Monoclinic Si2SeS2 from first principles

Si2SeS2 was modelled from Ge2TeS2 (Cc) by replacing Te by Se, then replacing Ge by Si.

How was it computed?
PBEsol: plane-wave DFT (our DFT code), gave the structure
HSE06: hybrid DFT (our DFT code), at the PBEsol geometry
MACE-MPA-0: machine-learned potential, relaxed for itself

Computing times, on virtual CPUs of a shared AMD EPYC server
Method | k-points | One run
PBEsol (our DFT code) | 4×4×5 | 48 s on 1 CPU
HSE06 (our DFT code) | 3×3×3 | 65 s on 1 CPU
revPBE0 (VASP) | 3×3×3 | not given
HSE06+BSE (VASP) | 5×5×5 | not given
MACE-MPA-0 | n/a | under 1 s on 1 CPU
One run is the wall time to compute the 10-atom cell from scratch, at fixed geometry with those k-points, plus any analysis of its bands, orbitals and charges, which differs between methods. The time of a method with +BSE in its name includes its semilocal bands and screening, but not the run whose gap it borrows.

The cell's proportions changed by 28% as it relaxed. The formation energy's elemental references include the S8 molecule.

Where are the atoms?
data_Si2SeS2
_symmetry_space_group_name_H-M 'Cc'
_symmetry_Int_Tables_number 9
_cell_length_a 8.06
_cell_length_b 14.391
_cell_length_c 6.016
_cell_angle_alpha 90
_cell_angle_beta 127.71
_cell_angle_gamma 90
loop_
_atom_site_label
_atom_site_fract_x
_atom_site_fract_y
_atom_site_fract_z
S1 0.1747 0.4102 0.2105
S2 0.1013 0.1992 0.9419
Si1 0.4991 0.4355 0.4929
Si2 0.285 0.2646 0.385
Se1 0.1352 0.0682 0.4609

What does the calculation predict?
Property | PBEsol | HSE06 | MACE-MPA-0
Band gap (eV) | 1.93 | 2.78 | n/a
Formation energy (eV/atom) | −0.300 | n/a | −0.307
Volume per atom (Å³) | 27.60 | n/a | 31.06
Bulk modulus (GPa) | n/a | n/a | 12

In PBEsol the gap is indirect; the valence edge is mainly S p and Si p; the conduction edge is mainly Si p and S p. revPBE0 typically makes a semiconductor's gap 0.6 eV too wide. The hybrid revPBE0 in the program VASP disagrees on the band gap, giving 3.55 eV. r2SCAN in our DFT code has no result, as it relaxes the parent to another structure. r2SCAN in the program VASP has no result, as it relaxes the parent to another structure. Excitons were added by the Bethe-Salpeter equation (HSE06+BSE, in VASP), on r2SCAN bands moved rigidly to the gap of HSE06. In tests, such excitons' binding energies lay 10 to 90% above those of published calculations. The ions are held still. In a polar crystal their screening weakens the real binding, at times severalfold if it is well under 1 eV. HSE06's gap is often 1 to 3 eV too narrow in a wide-gap crystal, and about 1 eV in a thin film, which puts the excitons too low by as much, and an index up to 15% too high. In HSE06+BSE, the lowest direct exciton's binding energy is 0.41 eV and the lowest bright exciton's energy is 2.48 eV. The binding energy counts from the smallest direct gap, and that exciton is bright.

What is known of its stability?
At 0 K, PBEsol finds a vibration that is very soft or unstable.